Relaxed structures: KF

A uniaxial stress strained KF along [111]. Positive strain is tensile. The atoms and the rest of the lattice relaxed, so that the only stress is the imposed one.

KF (Fm-3m), +0.5% uniaxial strain along [111], relaxed in PBEsol (VASP):
{"group": "R-3m", "cell": {"a": 3.748, "c": 9.242}, "sites": [["F", "3b", 0, 0, 0.5], ["K", "3a", 0, 0, 0]]}

KF (Fm-3m), +0.5% uniaxial strain along [111], relaxed in LDA (GPAW):
{"group": "R-3m", "cell": {"a": 3.64, "c": 8.976}, "sites": [["F", "3b", 0, 0, 0.5], ["K", "3a", 0, 0, 0]]}

KF (Fm-3m), +0.5% uniaxial strain along [111], relaxed in PBE+D3(BJ) (CP2K):
{"group": "R-3m", "cell": {"a": 3.775, "c": 9.309}, "sites": [["F", "3b", 0, 0, 0.5], ["K", "3a", 0, 0, 0]]}

KF (Fm-3m), +1% uniaxial strain along [111], relaxed in PBEsol (VASP):
{"group": "R-3m", "cell": {"a": 3.742, "c": 9.288}, "sites": [["F", "3b", 0, 0, 0.5], ["K", "3a", 0, 0, 0]]}

KF (Fm-3m), +1% uniaxial strain along [111], relaxed in LDA (GPAW):
{"group": "R-3m", "cell": {"a": 3.633, "c": 9.021}, "sites": [["F", "3b", 0, 0, 0.5], ["K", "3a", 0, 0, 0]]}

KF (Fm-3m), +1% uniaxial strain along [111], relaxed in PBE+D3(BJ) (CP2K):
{"group": "R-3m", "cell": {"a": 3.769, "c": 9.355}, "sites": [["F", "3b", 0, 0, 0.5], ["K", "3a", 0, 0, 0]]}

KF (Fm-3m), +1.5% uniaxial strain along [111], relaxed in PBEsol (VASP):
{"group": "R-3m", "cell": {"a": 3.736, "c": 9.334}, "sites": [["F", "3b", 0, 0, 0.5], ["K", "3a", 0, 0, 0]]}

KF (Fm-3m), +1.5% uniaxial strain along [111], relaxed in LDA (GPAW):
{"group": "R-3m", "cell": {"a": 3.627, "c": 9.065}, "sites": [["F", "3b", 0, 0, 0.5], ["K", "3a", 0, 0, 0]]}

KF (Fm-3m), +1.5% uniaxial strain along [111], relaxed in PBE+D3(BJ) (CP2K):
{"group": "R-3m", "cell": {"a": 3.764, "c": 9.401}, "sites": [["F", "3b", 0, 0, 0.5], ["K", "3a", 0, 0, 0]]}

KF (Fm-3m), +1.5% uniaxial strain along [111], other dimensions held, relaxed in PBEsol (VASP):
{"group": "R-3m", "cell": {"a": 3.754, "c": 9.334}, "sites": [["F", "3b", 0, 0, 0.5], ["K", "3a", 0, 0, 0]]}

KF (Fm-3m), +1.5% uniaxial strain along [111], other dimensions held, relaxed in LDA (GPAW):
{"group": "R-3m", "cell": {"a": 3.646, "c": 9.065}, "sites": [["F", "3b", 0, 0, 0.5], ["K", "3a", 0, 0, 0]]}

KF (Fm-3m), +1.5% uniaxial strain along [111], other dimensions held, relaxed in PBE+D3(BJ) (CP2K):
{"group": "R-3m", "cell": {"a": 3.781, "c": 9.401}, "sites": [["F", "3b", 0, 0, 0.5], ["K", "3a", 0, 0, 0]]}
